Trigonal Mn6O from first principles

Mn6O was built from Ti6O (P-31m) by replacing Ti by Mn.

PBEsol: plane-wave DFT (VASP), gave the structure
CHGNet 0.3.0: machine-learned potential, relaxed for itself

Computing times, on virtual CPUs of a shared server
Method | k-points | One run
PBEsol (VASP) | 9×9×8 | 2.6 min on 1 CPU
CHGNet 0.3.0 | n/a | under 1 s on 1 CPU
One run is the wall time to compute the 7-atom cell from scratch, at fixed geometry with those k-points, plus any analysis of its bands, orbitals and charges, which differs between methods.

The properties listed below are for a state with no moment on Mn. The formation energy's elemental references include antiferromagnetic fcc Mn. The density of states is a broadened average over interpolated bands, and can be 20% or more from the value at the Fermi level itself.

The crystal is trigonal (P-31m). Its primitive cell in JSON:
{"lattice_angstrom": [[4.4979, 0.0, 0.0], [-2.2489, 3.8953, 0.0], [0.0, 0.0, 3.9224]], "species": ["O", "Mn", "Mn", "Mn", "Mn", "Mn", "Mn"], "fractional": [[0.0, 0.0, 0.0], [0.6359, 0.6359, 0.2569], [0.0, 0.6359, 0.7431], [0.6359, 0.0, 0.7431], [0.3641, 0.3641, 0.7431], [0.0, 0.3641, 0.2569], [0.3641, 0.0, 0.2569]]}

Method | Formation energy (eV/atom) | Volume per atom (Å³) | Bulk modulus (GPa) | Density of states at E_F (states/eV per atom)
PBEsol | −0.251 | 9.82 | n/a | 1.15
CHGNet 0.3.0 | n/a | 10.28 | 212 | n/a

It has no band gap in PBEsol, and the states at the Fermi level are mainly Mn d.

At 0 K, CHGNet 0.3.0 finds it unstable, with imaginary vibration in a supercell of 56 atoms (down to 56i cm⁻¹).